Relaxed structures: Ga3AlSb4

In Ga3AlSb4, a fraction x of the Sb atoms was replaced by As. Every composition used one cell of 8 atoms with 4 of these sites, and the atoms and the lattice relaxed.

Ga3AlSb3As (Amm2), relaxed in PBEsol (GPAW):
{"group": "Amm2", "cell": {"a": 4.264, "b": 8.523, "c": 12.033}, "sites": [["Al", "2a", 0, 0, 0.5], ["As", "2b", 0.5, 0, 0.8752], ["Ga", "2a", 0, 0, 0.9919], ["Ga", "4e", 0.5, 0.2403, 0.7542], ["Sb", "2b", 0.5, 0, 0.3736], ["Sb", "4d", 0, 0.2493, 0.1254]]}

Ga3AlSbAs3 (Amm2), relaxed in r2SCAN (VASP):
{"group": "Amm2", "cell": {"a": 4.103, "b": 8.201, "c": 11.589}, "sites": [["Al", "2a", 0, 0, 0.5113], ["As", "2b", 0.5, 0, 0.8738], ["As", "4d", 0, 0.2491, 0.125], ["Ga", "2a", 0, 0, 0.9985], ["Ga", "4e", 0.5, 0.2419, 0.7457], ["Sb", "2b", 0.5, 0, 0.3751]]}

Ga3AlSbAs3 (Amm2), relaxed in PBEsol (GPAW):
{"group": "Amm2", "cell": {"a": 4.106, "b": 8.214, "c": 11.61}, "sites": [["Al", "2a", 0, 0, 0.5114], ["As", "2b", 0.5, 0, 0.8737], ["As", "4d", 0, 0.2486, 0.1248], ["Ga", "2a", 0, 0, 0.9981], ["Ga", "4e", 0.5, 0.2423, 0.7459], ["Sb", "2b", 0.5, 0, 0.3752]]}
